Relaxed structures: GeSi2O6

A uniaxial stress strained GeSi2O6 along [001]. Positive strain is tensile. Indices refer to the conventional cell of the ordered crystal (C2). On the hexagonal axes of the simpler crystal in which Si and Ge aren't told apart, [001] is of the type <0001>. The atoms and the rest of the lattice relaxed, so that the only stress is the imposed one.

GeSi2O6 (C2), -0.8% uniaxial strain along [001], relaxed in PBE (VASP) (doubtful):
{"group": "C2", "cell": {"a": 8.828, "b": 5.011, "c": 5.531, "beta": 90.7}, "sites": [["Ge", "2a", 0, 0.5302, 0], ["O", "4c", 0.068, 0.3271, 0.767], ["O", "4c", 0.143, 0.738, 0.1156], ["O", "4c", 0.2132, 0.9359, 0.5502], ["Si", "4c", 0.2321, 0.2339, 0.6633]]}

GeSi2O6 (C2), -1.6% uniaxial strain along [001], relaxed in PBE (VASP) (doubtful):
{"group": "C2", "cell": {"a": 8.851, "b": 5.016, "c": 5.486, "beta": 90.7}, "sites": [["Ge", "2a", 0, 0.5313, 0], ["O", "4c", 0.0679, 0.3272, 0.7662], ["O", "4c", 0.1432, 0.7391, 0.1143], ["O", "4c", 0.2134, 0.9345, 0.5521], ["Si", "4c", 0.2319, 0.2335, 0.6635]]}

GeSi2O6 (C2), -2.4% uniaxial strain along [001], relaxed in PBE (VASP) (doubtful):
{"group": "C2", "cell": {"a": 8.876, "b": 5.023, "c": 5.442, "beta": 90.71}, "sites": [["Ge", "2a", 0, 0.5323, 0], ["O", "4c", 0.0679, 0.3272, 0.7655], ["O", "4c", 0.1433, 0.7401, 0.113], ["O", "4c", 0.2136, 0.9334, 0.5539], ["Si", "4c", 0.2317, 0.2331, 0.6637]]}

GeSi2O6 (C2), -2.4% uniaxial strain along [001], other dimensions held, relaxed in PBE (VASP) (doubtful):
{"group": "C2", "cell": {"a": 8.807, "b": 5.005, "c": 5.442, "beta": 90.67}, "sites": [["Ge", "2a", 0, 0.5337, 0], ["O", "4c", 0.0655, 0.3283, 0.7631], ["O", "4c", 0.145, 0.7418, 0.1112], ["O", "4c", 0.2128, 0.9308, 0.5554], ["Si", "4c", 0.2307, 0.2323, 0.6633]]}
